Relaxed structures: Mg3Zn2O5

In Mg3Zn2O5, every Zn atom was replaced by Cu or Cd. Each began in the structure of Mg3Zn2O5, and the atoms and the lattice relaxed within its symmetry.

Mg3Cd2O5 (R-3m), relaxed in PBEsol (VASP):
{"group": "R-3m", "cell": {"a": 3.106, "c": 38.847}, "sites": [["Cd", "6c", 0, 0, 0.0987], ["Mg", "3b", 0, 0, 0.5], ["Mg", "6c", 0, 0, 0.3025], ["O", "3a", 0, 0, 0], ["O", "6c", 0, 0, 0.1961], ["O", "6c", 0, 0, 0.3936]]}

Mg3Cd2O5 (R-3m), held on the lattice of Mg3Zn2O5, relaxed in PBEsol (VASP):
{"group": "R-3m", "cell": {"a": 3.001, "c": 36.545}, "sites": [["Cd", "6c", 0, 0, 0.0985], ["Mg", "3b", 0, 0, 0.5], ["Mg", "6c", 0, 0, 0.3028], ["O", "3a", 0, 0, 0], ["O", "6c", 0, 0, 0.1957], ["O", "6c", 0, 0, 0.3928]]}
